Mg2Pd3Au3 (Pmm2)

Mg2Pd3Au3 was modelled from MgAg3 (Pmmn) by replacing Ag by Pd, then making a 1 + 1 superlattice of Pd and Au (100) planes ({0001} on the underlying hexagonal axes).

r2SCAN: meta-GGA DFT (VASP), gave the structure
HSE06: hybrid DFT (VASP), at the r2SCAN geometry
PBEsol: plane-wave DFT (VASP), relaxed for itself
PET-OMat-S: machine-learned potential, relaxed for itself

Computing times, on virtual CPUs of a shared Intel Xeon server
Method | k-points | One run
r2SCAN (VASP) | 8×8×6 | not given
r2SCAN (GPAW) | 8×8×6 | 4.8 min on 8 CPUs
PBEsol (VASP) | 8×8×6 | not given
MGGAC (VASP) | 8×8×6 | not given
LAK (VASP) | 8×8×6 | not given
HSE06 (VASP) | 8×8×6 | not given
PET-OMat-S | n/a | under 1 s on 1 CPU
One run is the wall time to compute the 8-atom cell from scratch, at fixed geometry with those k-points, plus any analysis of its bands, orbitals and charges, which differs between methods. HSE06 (VASP) takes its exact exchange from every second k-point along each axis.

HSE06 tends to make a metal's bands too wide and its moments too large, so a GGA is often nearer to measurement. The density of states is a broadened average over interpolated bands, and can be 20% or more from the value at the Fermi level itself.

The crystal is orthorhombic (Pmm2). Its primitive cell in extended XYZ format, in Å:
8
Lattice="0 0 -4.6058 0 -4.952 0 -5.7051 0 0" pbc="T T T"
Mg -2.853 -4.123 -2.303
Mg 0 -0.82 0
Au 0 -4.098 -2.303
Au -1.45 -1.644 -2.303
Au -4.255 -1.644 -2.303
Pd -2.853 -0.842 0
Pd -1.423 -3.318 0
Pd -4.282 -3.318 0

Property | r2SCAN | HSE06 | PBEsol | PET-OMat-S
Formation energy (eV/atom) | −0.484 | n/a | −0.473 | −0.488
Volume per atom (Å³) | 16.27 | n/a | 15.91 | 16.70
Bulk modulus (GPa) | n/a | n/a | n/a | 118
Density of states within 0.4 eV of E_F (states/eV per atom) | 0.33 | 0.24 | 0.37 | n/a

It has no band gap in r2SCAN. It has none in HSE06 either.

At 0 K, PET-OMat-S finds no imaginary vibration in a supercell of 64 atoms.